TiMoCo6 (Fm-3m)

TiMoCo6 was built from TiNbCo6 (Fm-3m; itself made from TiCo3 by substitution) by replacing Nb by Mo.

VASP relaxed the cell in r2SCAN, with PBE PAW potentials (Ti_sv, Co, Mo_sv), a 450 eV cutoff, Gaussian smearing of 0.1 eV. A copy was also relaxed with PBEsol (VASP).

Computing times, on virtual CPUs of a shared Intel Xeon server
Method | k-points | One run
r2SCAN (VASP) | 9×9×9 | 2.9 min on 2 CPUs
PBEsol (VASP) | 9×9×9 | 86 s on 1 CPU
RPA@r2SCAN (VASP) | n/a | 50 min on 16 CPUs
One run is the wall time to compute the 8-atom cell from scratch, at fixed geometry with those k-points, plus any analysis of its bands, orbitals and charges, which differs between methods. The RPA's time for a cell covers about twenty starts of its program, on the primitive cell and several k-meshes, which count as one run.

The properties listed below are for a state with no moment on Co. The density of states is a broadened average over interpolated bands, and can be 20% or more from the value at the Fermi level itself.

The crystal is cubic (Fm-3m). Its primitive cell in JSON:
{"lattice_angstrom": [[0.0, 3.5452, 3.5452], [3.5452, 0.0, 3.5452], [3.5452, 3.5452, 0.0]], "species": ["Ti", "Co", "Co", "Co", "Co", "Co", "Co", "Mo"], "fractional": [[0.5, 0.5, 0.5], [0.0, 0.0, 0.5], [0.0, 0.5, 0.0], [0.5, 0.0, 0.0], [0.5, 0.5, 0.0], [0.5, 0.0, 0.5], [0.0, 0.5, 0.5], [0.0, 0.0, 0.0]]}

Method | Formation energy (eV/atom) | Volume per atom (Å³) | Bulk modulus (GPa) | Density of states at E_F (states/eV per atom)
r2SCAN | 0.013 | 11.14 | 264 | 0.75
PBEsol | −0.204 | 10.98 | 268 | 1.00

It has no band gap in r2SCAN, and the states at the Fermi level are mainly Co d. VdW-DF2 in the program VASP disagrees on the volume per atom, giving 12.17 Å³. The hybrid HSE06 in the program VASP has no result, as it failed a test of convergence.

At 0 K, the machine-learned potential PET-OMat-S finds no imaginary vibration in a supercell of 64 atoms. The RPA's numerical error is about 5 meV per atom in a crystal with a clear gap and 15 in one without, or at times three times that, so it doesn't resolve smaller differences. Its formation energies count from magnetic elements whose own energies can be 0.1 to 0.2 eV per atom off. In RPA@r2SCAN (VASP), at the r2SCAN geometry, this crystal's formation energy from the elements is −0.057 eV/atom.